Relaxed structures: PtCu2

In PtCu2, every Pt atom was replaced by Ni, Rh or Ir. Each began in the structure of PtCu2, and the atoms and the lattice relaxed within its symmetry.

NiCu2 (I4/mmm), relaxed in PBEsol (VASP):
{"group": "I4/mmm", "cell": {"a": 2.497, "c": 10.544}, "sites": [["Cu", "4e", 0, 0, 0.3355], ["Ni", "2a", 0, 0, 0]]}

RhCu2 (I4/mmm), relaxed in PBEsol (VASP):
{"group": "I4/mmm", "cell": {"a": 2.614, "c": 10.711}, "sites": [["Cu", "4e", 0, 0, 0.329], ["Rh", "2a", 0, 0, 0]]}

IrCu2 (I4/mmm), relaxed in PBEsol (VASP):
{"group": "I4/mmm", "cell": {"a": 2.622, "c": 10.845}, "sites": [["Cu", "4e", 0, 0, 0.329], ["Ir", "2a", 0, 0, 0]]}
